Relaxed structures: GaSe

In a sheet of GaSe, one Ga atom in 18 was replaced by Si, Zn or Sn. All runs used one cell of 36 atoms, in which the atoms and the in-plane lattice relaxed.

Si substituting for Ga in a sheet of GaSe, 1 in 18, spin-polarized, relaxed in PBEsol (GPAW):
36
Lattice="11.3241 0 0 -5.662 9.8069 0 0 0 17.8169" pbc="T T F"
Se 3.785 2.185 6.494
Se 7.539 2.185 6.494
Se 5.662 5.436 6.494
Se -1.877 5.454 6.49
Se 1.877 5.454 6.49
Se 0 8.706 6.49
Se 0 2.122 6.597
Se -3.824 8.746 6.597
Se 3.824 8.746 6.597
Si 0 0 7.613
Ga 3.821 0.03 7.695
Ga 7.503 0.03 7.695
Ga 1.936 3.294 7.695
Ga 5.662 3.269 7.69
Ga 9.388 3.294 7.695
Ga 0 6.538 7.685
Ga 3.777 6.483 7.695
Ga 7.547 6.483 7.695
Ga 0 0 10.067
Ga 3.803 0.02 10.135
Ga 7.522 0.02 10.135
Ga 1.919 3.283 10.135
Ga 5.662 3.269 10.143
Ga 9.405 3.283 10.135
Ga 0 6.538 10.131
Ga 3.778 6.504 10.135
Ga 7.546 6.504 10.135
Se 0 2.167 11.233
Se -3.786 8.724 11.233
Se 3.786 8.724 11.233
Se 3.782 2.183 11.331
Se 7.542 2.183 11.331
Se 5.662 5.44 11.331
Se -1.881 5.452 11.32
Se 1.881 5.452 11.32
Se 0 8.71 11.32

Zn substituting for Ga in a sheet of GaSe, 1 in 18, spin-polarized, relaxed in PBEsol (GPAW):
36
Lattice="11.3239 0 0 -5.6619 9.8067 0 0 0 17.8169" pbc="T T F"
Se 3.778 2.181 6.529
Se 7.546 2.181 6.529
Se 5.662 5.445 6.529
Se -1.881 5.452 6.503
Se 1.881 5.452 6.503
Se 0 8.71 6.503
Se 0 2.22 6.593
Se -3.739 8.697 6.593
Se 3.739 8.697 6.593
Zn 0 0 7.553
Ga -1.898 3.293 7.69
Ga 1.898 3.293 7.69
Ga 5.662 3.269 7.699
Ga -3.759 6.516 7.69
Ga 0 6.538 7.687
Ga 3.759 6.516 7.69
Ga -1.861 9.804 7.69
Ga 1.861 9.804 7.69
Ga 0 0 10.039
Ga 3.812 0.009 10.131
Ga 7.512 0.009 10.131
Ga 1.913 3.297 10.131
Ga 5.662 3.269 10.141
Ga 9.411 3.297 10.131
Ga 0 6.538 10.137
Ga 3.763 6.501 10.131
Ga 7.56 6.501 10.131
Se 0 2.181 11.226
Se -3.773 8.716 11.226
Se 3.773 8.716 11.226
Se 3.777 2.181 11.318
Se 7.547 2.181 11.318
Se 5.662 5.445 11.318
Se -1.878 5.454 11.339
Se 1.878 5.454 11.339
Se 0 8.706 11.339

Sn substituting for Ga in a sheet of GaSe, 1 in 18, spin-polarized, relaxed in PBEsol (GPAW):
36
Lattice="11.3653 0 0 -5.6826 9.8426 0 0 0 17.8169" pbc="T T F"
Se 0 2.375 6.391
Se -3.626 8.655 6.391
Se 3.626 8.655 6.391
Se 3.783 2.184 6.528
Se 7.583 2.184 6.528
Se -1.894 5.468 6.518
Se 1.894 5.468 6.518
Se 5.683 5.475 6.528
Se 0 8.748 6.518
Sn 0 0 7.596
Ga -1.894 3.301 7.688
Ga 1.894 3.301 7.688
Ga 5.683 3.281 7.684
Ga -3.771 6.552 7.688
Ga 0 6.562 7.687
Ga 3.771 6.552 7.688
Ga -1.877 9.833 7.688
Ga 1.877 9.833 7.688
Ga -1.883 3.279 10.138
Ga 1.883 3.279 10.138
Ga 5.683 3.281 10.125
Ga -3.785 6.572 10.138
Ga 0 6.562 10.131
Ga 3.785 6.572 10.138
Ga -1.901 9.834 10.138
Ga 1.901 9.834 10.138
Ga 0 0 10.338
Se 3.787 2.186 11.289
Se 7.578 2.186 11.289
Se -1.895 5.468 11.293
Se 1.895 5.468 11.293
Se 5.683 5.47 11.289
Se 0 8.75 11.293
Se 0 2.261 11.379
Se -3.725 8.712 11.379
Se 3.725 8.712 11.379
